Relaxed structures: CsAsH2

In CsAsH2, every Cs atom was replaced by Na or Rb. Each began in the structure of CsAsH2, and the atoms and the lattice relaxed within its symmetry.

CsAsH2 (Cm), relaxed in r2SCAN (VASP):
{"group": "Cm", "cell": {"a": 7.006, "b": 6.514, "c": 4.387, "beta": 93.11}, "sites": [["As", "2a", 0.4275, 0, 0.51], ["Cs", "2a", 0.4822, 0.5, 0.0008], ["H", "2a", 0.1412, 0.5, 0.4607], ["H", "2a", 0.4663, 0, 0.8576]]}

CsAsH2 (Cm), relaxed in LDA (SIESTA):
{"group": "Cm", "cell": {"a": 6.643, "b": 6.273, "c": 4.125, "beta": 90.41}, "sites": [["As", "2a", 0.4258, 0, 0.4959], ["Cs", "2a", 0.4871, 0.5, 0.9892], ["H", "2a", 0.1589, 0.5, 0.4672], ["H", "2a", 0.4454, 0, 0.8767]]}

NaAsH2 (Cm), unstable to distortion according to a learned potential, relaxed in PBEsol (Quantum ESPRESSO):
{"group": "Cm", "cell": {"a": 7.638, "b": 4.902, "c": 4.054, "beta": 121.32}, "sites": [["As", "2a", 0.4136, 0, 0.3314], ["H", "2a", 0.0749, 0.5, 0.7697], ["H", "2a", 0.0874, 0.5, 0.2411], ["Na", "2a", 0.4413, 0.5, 0.8633]]}

NaAsH2 (Cm), unstable to distortion according to a learned potential, relaxed in r2SCAN (VASP):
{"group": "Cm", "cell": {"a": 7.716, "b": 4.911, "c": 4.117, "beta": 121.9}, "sites": [["As", "2a", 0.4152, 0, 0.3346], ["H", "2a", 0.0752, 0.5, 0.7615], ["H", "2a", 0.083, 0.5, 0.2445], ["Na", "2a", 0.4438, 0.5, 0.8648]]}

NaAsH2 (Cm), unstable to distortion according to a learned potential, relaxed in PBE0 (VASP):
{"group": "Cm", "cell": {"a": 7.782, "b": 4.94, "c": 4.129, "beta": 121.54}, "sites": [["As", "2a", 0.084, 0.5, 0.5099], ["H", "2a", 0.4171, 0, 0.5993], ["H", "2a", 0.4274, 0, 0.0851], ["Na", "2a", 0.0544, 0, 0.9767]]}

NaAsH2 (Cm), unstable to distortion according to a learned potential, relaxed in LDA (SIESTA):
{"group": "Cm", "cell": {"a": 7.435, "b": 4.773, "c": 3.966, "beta": 121.37}, "sites": [["As", "2a", 0.4104, 0, 0.3278], ["H", "2a", 0.0768, 0.5, 0.779], ["H", "2a", 0.0909, 0.5, 0.2374], ["Na", "2a", 0.4392, 0.5, 0.8612]]}

RbAsH2 (Cm), held on the lattice of CsAsH2, relaxed in PBEsol (Quantum ESPRESSO):
{"group": "Cm", "cell": {"a": 6.954, "b": 6.331, "c": 4.247, "beta": 90.98}, "sites": [["As", "2a", 0.4284, 0, 0.4931], ["H", "2a", 0.1502, 0.5, 0.4742], ["H", "2a", 0.4417, 0, 0.8609], ["Rb", "2a", 0.4969, 0.5, 0.0007]]}

RbAsH2 (Cm), held on the lattice of CsAsH2, relaxed in r2SCAN (VASP):
{"group": "Cm", "cell": {"a": 7.012, "b": 6.513, "c": 4.386, "beta": 93.15}, "sites": [["As", "2a", 0.4283, 0, 0.5042], ["H", "2a", 0.1431, 0.5, 0.4647], ["H", "2a", 0.4606, 0, 0.8532], ["Rb", "2a", 0.4851, 0.5, 0.0069]]}

RbAsH2 (Cm), held on the lattice of CsAsH2, relaxed in PBE0 (VASP):
{"group": "Cm", "cell": {"a": 7.417, "b": 6.347, "c": 4.478, "beta": 96.89}, "sites": [["As", "2a", 0.4373, 0, 0.4869], ["H", "2a", 0.1431, 0.5, 0.4823], ["H", "2a", 0.4588, 0, 0.832], ["Rb", "2a", 0.4779, 0.5, 0.0279]]}

RbAsH2 (Cm), held on the lattice of CsAsH2, relaxed in LDA (SIESTA):
{"group": "Cm", "cell": {"a": 6.641, "b": 6.273, "c": 4.125, "beta": 90.41}, "sites": [["As", "2a", 0.4262, 0, 0.4908], ["H", "2a", 0.16, 0.5, 0.4723], ["H", "2a", 0.4389, 0, 0.8725], ["Rb", "2a", 0.4921, 0.5, 0.9935]]}
